Computed properties of AgGe2P3 (Cc)

AgGe2P3 was modelled from CuGe2P3 (Cc) by replacing Cu by Ag.

How was it computed?
We optimised the atoms and lattice with plane-wave r2SCAN in VASP, keeping the symmetry. We then ran the hybrid HSE06 (VASP) on the result. For comparison we relaxed it with the machine-learned potential PET-MAD-S 1.6 and optPBE-vdW (VASP).

Computing times, on virtual CPUs of a shared Intel Xeon server
Method | k-points | One run
r2SCAN (VASP) | 5×5×4 | not given
r2SCAN (GPAW) | 5×5×4 | 13 min on 8 CPUs
optPBE-vdW (VASP) | 5×5×4 | not given
revM11 (VASP) | 3×3×3 | not given
HSE06 (VASP) | 3×3×3 | not given
PET-MAD-S 1.6 | n/a | under 1 s on 1 CPU
One run is the wall time to compute the 12-atom cell from scratch, at fixed geometry with those k-points, plus any analysis of its bands, orbitals and charges, which differs between methods.

The formation energy's elemental references include orthorhombic P. optPBE-vdW is a nonlocal van der Waals functional whose exchange was fitted to molecular dimers. optPBE-vdW typically makes a semiconductor's gap 1.0 eV too narrow.

Where are the atoms?
The crystal is monoclinic (Cc). Its primitive cell in POSCAR format:
AgGe2P3
1.0
3.3559 -5.869 0.0327
3.3559 5.869 0.0327
-2.1538 0 6.3283
P Ag Ge
6 2 4
Direct
0.0301 0.2156 0.3755
0.2156 0.0301 0.8755
0.8712 0.3865 0.8737
0.3865 0.8712 0.3737
0.6919 0.5344 0.3677
0.5344 0.6919 0.8677
0.9123 0.0793 0.9909
0.0793 0.9123 0.4909
0.7519 0.259 0.4963
0.259 0.7519 0.9963
0.396 0.5637 0.4938
0.5637 0.396 0.9938

Ag has 4 P at 2.44 to 2.46 Å; Ge has 4 P at 2.28 to 2.40 Å.

What does the calculation predict?
Property | r2SCAN | HSE06 | PET-MAD-S 1.6 | optPBE-vdW
Band gap (eV) | 0.04 | 0.45 | n/a | 0.00
Formation energy (eV/atom) | −0.011 | n/a | 0.004 | 0.018
Volume per atom (Å³) | 20.84 | n/a | 21.10 | 21.88
Bulk modulus (GPa) | n/a | n/a | 71 | n/a

What is known of its stability?
At 0 K, PET-MAD-S 1.6 finds no imaginary vibration at the zone centre.